Relaxed structures: Pb2SnTiO6

Biaxial strain was applied to Pb2SnTiO6 in the (001) plane. Positive strain is tensile. The atoms and the rest of the lattice relaxed, so that the only stress is the imposed one.

Pb2SnTiO6 (Fm-3m), +0.75% biaxial strain in the (001) plane, relaxed in r2SCAN (VASP):
{"group": "I4/mmm", "cell": {"a": 5.714, "c": 7.975}, "sites": [["O", "4e", 0, 0, 0.2441], ["O", "8h", 0.2446, 0.2446, 0], ["Pb", "4d", 0, 0.5, 0.25], ["Sn", "2b", 0, 0, 0.5], ["Ti", "2a", 0, 0, 0]]}

Pb2SnTiO6 (Fm-3m), +0.75% biaxial strain in the (001) plane, relaxed in PBEsol (VASP):
{"group": "I4/mmm", "cell": {"a": 5.697, "c": 7.951}, "sites": [["O", "4e", 0, 0, 0.2436], ["O", "8h", 0.244, 0.244, 0], ["Pb", "4d", 0, 0.5, 0.25], ["Sn", "2b", 0, 0, 0.5], ["Ti", "2a", 0, 0, 0]]}

Pb2SnTiO6 (Fm-3m), +1.5% biaxial strain in the (001) plane, relaxed in r2SCAN (VASP):
{"group": "I4/mmm", "cell": {"a": 5.757, "c": 7.932}, "sites": [["O", "4e", 0, 0, 0.2438], ["O", "8h", 0.2448, 0.2448, 0], ["Pb", "4d", 0, 0.5, 0.25], ["Sn", "2b", 0, 0, 0.5], ["Ti", "2a", 0, 0, 0]]}

Pb2SnTiO6 (Fm-3m), +1.5% biaxial strain in the (001) plane, relaxed in PBEsol (VASP):
{"group": "I4/mmm", "cell": {"a": 5.739, "c": 7.908}, "sites": [["O", "4e", 0, 0, 0.2433], ["O", "8h", 0.2441, 0.2441, 0], ["Pb", "4d", 0, 0.5, 0.25], ["Sn", "2b", 0, 0, 0.5], ["Ti", "2a", 0, 0, 0]]}

Pb2SnTiO6 (Fm-3m), +2.25% biaxial strain in the (001) plane, relaxed in r2SCAN (VASP):
{"group": "I4/mmm", "cell": {"a": 5.799, "c": 7.892}, "sites": [["O", "4e", 0, 0, 0.2435], ["O", "8h", 0.2449, 0.2449, 0], ["Pb", "4d", 0, 0.5, 0.25], ["Sn", "2b", 0, 0, 0.5], ["Ti", "2a", 0, 0, 0]]}

Pb2SnTiO6 (Fm-3m), +2.25% biaxial strain in the (001) plane, relaxed in PBEsol (VASP):
{"group": "I4/mmm", "cell": {"a": 5.782, "c": 7.868}, "sites": [["O", "4e", 0, 0, 0.2431], ["O", "8h", 0.2443, 0.2443, 0], ["Pb", "4d", 0, 0.5, 0.25], ["Sn", "2b", 0, 0, 0.5], ["Ti", "2a", 0, 0, 0]]}

Pb2SnTiO6 (Fm-3m), +2.25% biaxial strain in the (001) plane, other dimensions held, relaxed in r2SCAN (VASP):
{"group": "I4/mmm", "cell": {"a": 5.799, "c": 8.021}, "sites": [["O", "4e", 0, 0, 0.2438], ["O", "8h", 0.2447, 0.2447, 0], ["Pb", "4d", 0, 0.5, 0.25], ["Sn", "2b", 0, 0, 0.5], ["Ti", "2a", 0, 0, 0]]}

Pb2SnTiO6 (Fm-3m), +2.25% biaxial strain in the (001) plane, other dimensions held, relaxed in PBEsol (VASP):
{"group": "I4/mmm", "cell": {"a": 5.782, "c": 7.996}, "sites": [["O", "4e", 0, 0, 0.2433], ["O", "8h", 0.2441, 0.2441, 0], ["Pb", "4d", 0, 0.5, 0.25], ["Sn", "2b", 0, 0, 0.5], ["Ti", "2a", 0, 0, 0]]}
